Relaxed structures: CaRh2Ge2

One point defect at a time was put into CaRh2Ge2: Ca vacancy; Rh vacancy (4-fold site); Rh vacancy (5-fold site). The perfect cell has 30 atoms. Its lattice was held, and the atoms relaxed.

CaRh2Ge2 (P4/nmm), relaxed in PBEsol:
{"group": "P4/nmm", "origin": 2, "cell": {"a": 4.186, "c": 10.01}, "sites": [["Ca", "2c", 0.25, 0.25, 0.7499], ["Ge", "2b", 0.25, 0.75, 0.5], ["Ge", "2c", 0.25, 0.25, 0.1274], ["Rh", "2a", 0.25, 0.75, 0], ["Rh", "2c", 0.25, 0.25, 0.3707]]}

A neutral Ca vacancy in CaRh2Ge2 (P4/nmm), 30-atom cell, relaxed in r2SCAN:
{"group": "Cmm2", "cell": {"a": 5.967, "b": 17.902, "c": 10.007}, "sites": [["Ca", "2b", 0, 0.5, 0.7529], ["Ca", "4e", 0, 0.1656, 0.7496], ["Ca", "4e", 0, 0.3327, 0.2496], ["Ge", "2a", 0, 0, 0.8768], ["Ge", "2b", 0, 0.5, 0.1255], ["Ge", "4c", 0.25, 0.25, 0.4957], ["Ge", "4e", 0, 0.1659, 0.1268], ["Ge", "4e", 0, 0.3344, 0.8744], ["Ge", "8f", 0.2487, 0.4186, 0.4995], ["Rh", "2a", 0, 0, 0.6311], ["Rh", "2b", 0, 0.5, 0.3692], ["Rh", "4c", 0.25, 0.25, 0.9998], ["Rh", "4e", 0, 0.1637, 0.3711], ["Rh", "4e", 0, 0.3329, 0.6276], ["Rh", "8f", 0.25, 0.0835, 0.0016]]}

A neutral Ca vacancy in CaRh2Ge2 (P4/nmm), 30-atom cell, relaxed in PBEsol:
{"group": "Cmm2", "cell": {"a": 5.92, "b": 17.761, "c": 10.01}, "sites": [["Ca", "2b", 0, 0.5, 0.7529], ["Ca", "4e", 0, 0.1659, 0.7507], ["Ca", "4e", 0, 0.3327, 0.2489], ["Ge", "2a", 0, 0, 0.876], ["Ge", "2b", 0, 0.5, 0.1271], ["Ge", "4c", 0.25, 0.25, 0.4965], ["Ge", "4e", 0, 0.1655, 0.1275], ["Ge", "4e", 0, 0.3341, 0.8734], ["Ge", "8f", 0.2499, 0.4184, 0.4991], ["Rh", "2a", 0, 0, 0.632], ["Rh", "2b", 0, 0.5, 0.3693], ["Rh", "4c", 0.25, 0.25, 0.0002], ["Rh", "4e", 0, 0.1644, 0.3704], ["Rh", "4e", 0, 0.3331, 0.6282], ["Rh", "8f", 0.2495, 0.4166, 0.0011]]}

A neutral Rh vacancy (4-fold site) in CaRh2Ge2 (P4/nmm), 30-atom cell, relaxed in r2SCAN:
{"group": "C222", "cell": {"a": 5.967, "b": 17.902, "c": 10.007}, "sites": [["Ca", "4k", 0.25, 0.25, 0.2566], ["Ca", "8l", 0.2445, 0.4162, 0.7576], ["Ge", "2c", 0, 0.5, 0.5], ["Ge", "2d", 0, 0, 0.5], ["Ge", "4h", 0, 0.1612, 0.5], ["Ge", "4h", 0, 0.3406, 0.5], ["Ge", "4k", 0.25, 0.25, 0.8665], ["Ge", "8l", 0.2359, 0.0816, 0.1128], ["Rh", "2b", 0, 0.5, 0], ["Rh", "4g", 0, 0.1721, 0], ["Rh", "4g", 0, 0.334, 0], ["Rh", "4k", 0.25, 0.25, 0.6181], ["Rh", "8l", 0.245, 0.079, 0.3611]]}

A neutral Rh vacancy (4-fold site) in CaRh2Ge2 (P4/nmm), 30-atom cell, relaxed in PBEsol:
{"group": "C222", "cell": {"a": 5.92, "b": 17.761, "c": 10.01}, "sites": [["Ca", "4k", 0.25, 0.25, 0.2552], ["Ca", "8l", 0.2425, 0.4159, 0.7577], ["Ge", "2c", 0, 0.5, 0.5], ["Ge", "2d", 0, 0, 0.5], ["Ge", "4h", 0, 0.1615, 0.5], ["Ge", "4h", 0, 0.3403, 0.5], ["Ge", "4k", 0.25, 0.25, 0.8656], ["Ge", "8l", 0.2328, 0.0808, 0.1127], ["Rh", "2b", 0, 0.5, 0], ["Rh", "4g", 0, 0.1725, 0], ["Rh", "4g", 0, 0.3343, 0], ["Rh", "4k", 0.25, 0.25, 0.6191], ["Rh", "8l", 0.2447, 0.0791, 0.3603]]}

A neutral Rh vacancy (5-fold site) in CaRh2Ge2 (P4/nmm), 30-atom cell, relaxed in r2SCAN:
{"group": "Cmm2", "cell": {"a": 5.967, "b": 17.902, "c": 10.007}, "sites": [["Ca", "2a", 0, 0, 0.242], ["Ca", "2b", 0, 0.5, 0.7508], ["Ca", "4e", 0, 0.1673, 0.7461], ["Ca", "4e", 0, 0.3343, 0.2551], ["Ge", "2a", 0, 0, 0.8816], ["Ge", "2b", 0, 0.5, 0.1272], ["Ge", "4c", 0.25, 0.25, 0.5022], ["Ge", "4e", 0, 0.1686, 0.1277], ["Ge", "4e", 0, 0.3333, 0.8659], ["Ge", "8f", 0.2297, 0.0755, 0.5066], ["Rh", "2b", 0, 0.5, 0.3722], ["Rh", "4c", 0.25, 0.25, 0.9952], ["Rh", "4e", 0, 0.1638, 0.3741], ["Rh", "4e", 0, 0.3408, 0.6189], ["Rh", "8f", 0.2489, 0.4153, 0.9999]]}

A neutral Rh vacancy (5-fold site) in CaRh2Ge2 (P4/nmm), 30-atom cell, relaxed in PBEsol:
{"group": "Cmm2", "cell": {"a": 5.92, "b": 17.761, "c": 10.01}, "sites": [["Ca", "2a", 0, 0, 0.2418], ["Ca", "2b", 0, 0.5, 0.7514], ["Ca", "4e", 0, 0.1676, 0.747], ["Ca", "4e", 0, 0.3343, 0.254], ["Ge", "2a", 0, 0, 0.8772], ["Ge", "2b", 0, 0.5, 0.1279], ["Ge", "4c", 0.25, 0.25, 0.5022], ["Ge", "4e", 0, 0.1683, 0.1281], ["Ge", "4e", 0, 0.3334, 0.8658], ["Ge", "8f", 0.2301, 0.0759, 0.5074], ["Rh", "2b", 0, 0.5, 0.3726], ["Rh", "4c", 0.25, 0.25, 0.9955], ["Rh", "4e", 0, 0.164, 0.3733], ["Rh", "4e", 0, 0.3403, 0.6205], ["Rh", "8f", 0.2493, 0.4157, 0.9993]]}
